Relaxed structures: Ba3In2O4S2

Films of Ba3In2O4S2 with (101) faces were cut to different thicknesses. Each has the bulk's composition, and bare surfaces. Indices refer to the conventional cell of the ordered crystal (I4/mmm). The in-plane lattice was held at the bulk's, and all atoms relaxed.

Ba3In2O4S2 (I4/mmm), relaxed in r2SCAN+D3(BJ)-ATM:
{"group": "I4/mmm", "cell": {"a": 4.311, "c": 23.568}, "sites": [["Ba", "2a", 0, 0, 0], ["Ba", "4e", 0, 0, 0.1668], ["In", "4e", 0, 0, 0.4091], ["O", "8g", 0, 0.5, 0.0754], ["S", "4e", 0, 0, 0.304]]}

The (101) surface of Ba3In2O4S2 (I4/mmm), 4.2 Å film, relaxed in HSE06:
11
Lattice="12.2673 0.0275 0 -0.7657 4.2388 0 0 0 16.5866" pbc="T T F"
O 10.243 4.039 6.568
In 10.128 1.83 6.665
S 7.732 1.397 6.877
Ba 4.679 0.845 7.762
O 2.299 2.604 7.947
Ba 0.776 0.14 8.293
O 10.754 1.943 8.639
Ba 8.374 3.701 8.825
S 5.321 3.15 9.71
In 2.925 2.717 9.922
O 2.81 0.508 10.019

The (101) surface of Ba3In2O4S2 (I4/mmm), 4.2 Å film, relaxed in PBEsol:
11
Lattice="12.0743 0 0 -0.7632 4.2247 0 0 0 16.5866" pbc="T T F"
In 9.946 1.797 6.647
O 10.062 3.999 6.598
S 7.556 1.365 6.896
Ba 4.595 0.83 7.771
O 2.255 2.589 7.952
Ba 0.763 0.138 8.293
O 10.583 1.912 8.635
Ba 8.242 3.67 8.816
S 5.281 3.135 9.691
In 2.891 2.704 9.939
O 2.776 0.501 9.989

The (101) surface of Ba3In2O4S2 (I4/mmm), 4.2 Å film, relaxed in r2SCAN:
11
Lattice="12.2397 0.0151 0 -0.7684 4.2533 0 0 0 16.5866" pbc="T T F"
In 10.095 1.824 6.65
O 10.196 4.038 6.584
S 7.695 1.39 6.868
Ba 4.664 0.843 7.755
O 2.29 2.61 7.954
Ba 0.774 0.14 8.293
O 10.729 1.938 8.633
Ba 8.355 3.705 8.831
S 5.324 3.158 9.718
In 2.924 2.724 9.937
O 2.822 0.51 10.002

The (101) surface of Ba3In2O4S2 (I4/mmm), 4.2 Å film, relaxed in r2SCAN+D3(BJ)-ATM:
11
Lattice="12.1732 0.009 0 -0.7663 4.2418 0 0 0 16.5866" pbc="T T F"
In 10.038 1.813 6.641
O 10.145 4.023 6.572
S 7.642 1.38 6.862
Ba 4.638 0.838 7.752
O 2.283 2.602 7.957
Ba 0.77 0.139 8.293
O 10.663 1.926 8.629
Ba 8.308 3.691 8.835
S 5.304 3.148 9.725
In 2.908 2.715 9.946
O 2.801 0.506 10.015

The (101) surface of Ba3In2O4S2 (I4/mmm), 8.4 Å film, relaxed in HSE06:
22
Lattice="12.2673 0.0275 0 -0.7657 4.2388 0 0 0 20.809" pbc="T T F"
O 10.258 4.042 6.567
In 10.108 1.826 6.657
S 7.741 1.398 6.815
Ba 4.47 0.807 7.721
O 2.389 2.62 8.027
Ba 0.743 0.134 8.286
O 11.001 1.987 8.589
Ba 8.27 3.683 8.869
S 5.296 3.145 9.614
O 2.871 0.519 10.138
In 2.886 2.71 10.078
In 10.942 1.977 10.731
O 10.958 4.168 10.671
S 8.533 1.541 11.195
Ba 5.558 1.004 11.94
O 2.828 2.699 12.22
Ba 1.584 0.286 12.523
O 11.439 2.067 12.782
Ba 9.359 3.879 13.088
S 6.087 3.288 13.994
O 3.571 0.645 14.242
In 3.72 2.861 14.152

The (101) surface of Ba3In2O4S2 (I4/mmm), 8.4 Å film, relaxed in PBEsol:
22
Lattice="12.0743 0 0 -0.7632 4.2247 0 0 0 20.809" pbc="T T F"
In 9.887 1.786 6.647
O 10.038 3.995 6.61
S 7.523 1.359 6.885
Ba 4.445 0.803 7.74
O 2.323 2.601 8.023
Ba 0.74 0.134 8.285
O 10.794 1.95 8.581
Ba 8.181 3.659 8.896
S 5.232 3.127 9.621
In 2.823 2.691 10.077
O 2.818 0.509 10.155
In 10.778 1.947 10.732
O 10.783 4.129 10.654
S 8.368 1.512 11.188
Ba 5.42 0.979 11.913
O 2.807 2.688 12.228
Ba 1.549 0.28 12.524
O 11.277 2.037 12.786
Ba 9.155 3.835 13.069
S 6.077 3.279 13.924
O 3.563 0.644 14.199
In 3.713 2.852 14.163

The (101) surface of Ba3In2O4S2 (I4/mmm), 8.4 Å film, relaxed in r2SCAN:
22
Lattice="12.2397 0.0151 0 -0.7684 4.2533 0 0 0 20.809" pbc="T T F"
In 10.056 1.817 6.634
O 10.195 4.038 6.58
S 7.681 1.388 6.813
Ba 4.493 0.812 7.701
O 2.338 2.618 8.028
Ba 0.752 0.136 8.273
O 10.928 1.974 8.582
Ba 8.286 3.693 8.876
S 5.281 3.15 9.599
O 2.871 0.519 10.149
In 2.862 2.713 10.077
In 10.93 1.975 10.732
O 10.922 4.169 10.66
S 8.511 1.538 11.21
Ba 5.507 0.995 11.933
O 2.865 2.714 12.227
Ba 1.569 0.284 12.536
O 11.455 2.069 12.781
Ba 9.3 3.876 13.108
S 6.111 3.3 13.996
O 3.598 0.65 14.229
In 3.737 2.871 14.175

The (101) surface of Ba3In2O4S2 (I4/mmm), 8.4 Å film, relaxed in r2SCAN+D3(BJ)-ATM:
22
Lattice="12.1732 0.009 0 -0.7663 4.2418 0 0 0 20.809" pbc="T T F"
In 9.995 1.806 6.63
O 10.138 4.021 6.57
S 7.622 1.377 6.819
Ba 4.484 0.81 7.698
O 2.317 2.609 8.029
Ba 0.756 0.137 8.27
O 10.854 1.961 8.581
Ba 8.249 3.68 8.882
S 5.258 3.14 9.602
In 2.842 2.704 10.077
O 2.852 0.515 10.156
In 10.873 1.964 10.732
O 10.864 4.153 10.653
S 8.458 1.528 11.208
Ba 5.467 0.988 11.927
O 2.861 2.707 12.228
Ba 1.553 0.281 12.539
O 11.398 2.059 12.78
Ba 9.231 3.858 13.111
S 6.093 3.291 13.99
O 3.578 0.646 14.239
In 3.72 2.862 14.179

The (101) surface of Ba3In2O4S2 (I4/mmm), 12.7 Å film, relaxed in HSE06:
33
Lattice="12.2673 0.0275 0 -0.7657 4.2388 0 0 0 25.0314" pbc="T T F"
O 10.28 4.046 6.571
In 10.123 1.829 6.662
S 7.758 1.401 6.802
Ba 4.465 0.807 7.694
O 2.352 2.614 8.029
Ba 0.749 0.135 8.282
O 11 1.987 8.605
Ba 8.285 3.685 8.865
S 5.304 3.147 9.556
O 2.986 0.539 10.112
In 2.892 2.711 10.065
O 11.022 4.18 10.671
In 10.945 1.977 10.753
S 8.558 1.546 11.183
Ba 5.399 0.975 11.836
O 2.918 2.716 12.23
Ba 1.551 0.28 12.516
O 11.687 2.111 12.801
Ba 9.206 3.852 13.195
S 6.046 3.281 13.849
In 3.659 2.85 14.279
O 3.582 0.647 14.361
O 0.117 0.021 14.92
In 11.712 2.116 14.966
S 9.301 1.68 15.475
Ba 6.32 1.142 16.166
O 3.604 2.84 16.427
Ba 2.353 0.425 16.749
O -0.015 2.186 17.003
Ba 10.14 4.02 17.338
S 6.846 3.425 18.23
In 4.481 2.998 18.369
O 4.325 0.781 18.46

The (101) surface of Ba3In2O4S2 (I4/mmm), 12.7 Å film, relaxed in PBEsol:
33
Lattice="12.0743 0 0 -0.7632 4.2247 0 0 0 25.0314" pbc="T T F"
O 10.061 3.999 6.619
In 9.907 1.79 6.658
S 7.544 1.363 6.884
Ba 4.452 0.804 7.722
O 2.304 2.597 8.018
Ba 0.754 0.136 8.284
O 10.801 1.951 8.6
Ba 8.195 3.662 8.905
S 5.243 3.128 9.59
O 2.926 0.529 10.117
In 2.827 2.692 10.062
O 10.834 4.139 10.655
In 10.769 1.945 10.753
S 8.385 1.515 11.195
Ba 5.305 0.958 11.844
O 2.864 2.699 12.234
Ba 1.526 0.276 12.516
O 11.5 2.078 12.797
Ba 9.059 3.818 13.188
S 5.979 3.261 13.837
In 3.595 2.831 14.279
O 3.529 0.638 14.377
O 0.127 0.023 14.915
In 11.537 2.084 14.969
S 9.121 1.648 15.441
Ba 6.169 1.114 16.127
O 3.563 2.825 16.431
Ba 2.298 0.415 16.748
O -0.015 2.179 17.013
Ba 9.912 3.972 17.31
S 6.82 3.413 18.147
O 4.303 0.777 18.413
In 4.457 2.986 18.373

The (101) surface of Ba3In2O4S2 (I4/mmm), 12.7 Å film, relaxed in r2SCAN:
33
Lattice="12.2397 0.0151 0 -0.7684 4.2533 0 0 0 25.0314" pbc="T T F"
In 10.073 1.82 6.635
O 10.215 4.041 6.578
S 7.699 1.391 6.79
Ba 4.489 0.811 7.666
O 2.31 2.613 8.016
Ba 0.76 0.137 8.263
O 10.935 1.975 8.591
Ba 8.293 3.694 8.865
S 5.286 3.151 9.543
O 2.975 0.537 10.104
In 2.864 2.713 10.054
In 10.923 1.973 10.746
O 10.981 4.18 10.658
S 8.528 1.541 11.182
Ba 5.382 0.972 11.832
O 2.913 2.722 12.23
Ba 1.548 0.28 12.516
O 11.653 2.105 12.802
Ba 9.185 3.855 13.199
S 6.039 3.287 13.849
In 3.643 2.854 14.286
O 3.586 0.648 14.373
O 0.12 0.022 14.927
In 11.703 2.114 14.977
S 9.281 1.677 15.488
Ba 6.273 1.133 16.167
O 3.632 2.852 16.441
Ba 2.335 0.422 16.768
O 0.016 2.199 17.015
Ba 10.078 4.017 17.365
S 6.868 3.437 18.242
In 4.494 3.008 18.397
O 4.352 0.786 18.453

The (101) surface of Ba3In2O4S2 (I4/mmm), 12.7 Å film, relaxed in r2SCAN+D3(BJ)-ATM:
33
Lattice="12.1732 0.009 0 -0.7663 4.2418 0 0 0 25.0314" pbc="T T F"
In 10.01 1.808 6.636
O 10.156 4.025 6.575
S 7.638 1.38 6.804
Ba 4.481 0.809 7.668
O 2.293 2.604 8.019
Ba 0.763 0.138 8.264
O 10.863 1.962 8.595
Ba 8.254 3.681 8.878
S 5.263 3.141 9.554
O 2.951 0.533 10.109
In 2.844 2.704 10.057
In 10.863 1.962 10.748
O 10.916 4.162 10.657
S 8.47 1.53 11.187
Ba 5.355 0.967 11.836
O 2.897 2.713 12.231
Ba 1.539 0.278 12.516
O 11.588 2.093 12.8
Ba 9.13 3.839 13.196
S 6.015 3.277 13.845
In 3.622 2.844 14.283
O 3.569 0.645 14.375
O 0.127 0.023 14.922
In 11.641 2.103 14.975
S 9.222 1.666 15.478
Ba 6.23 1.126 16.154
O 3.622 2.844 16.437
Ba 2.315 0.418 16.767
O 0.018 2.193 17.013
Ba 10.004 3.997 17.363
S 6.847 3.427 18.227
In 4.475 2.998 18.395
O 4.329 0.782 18.457
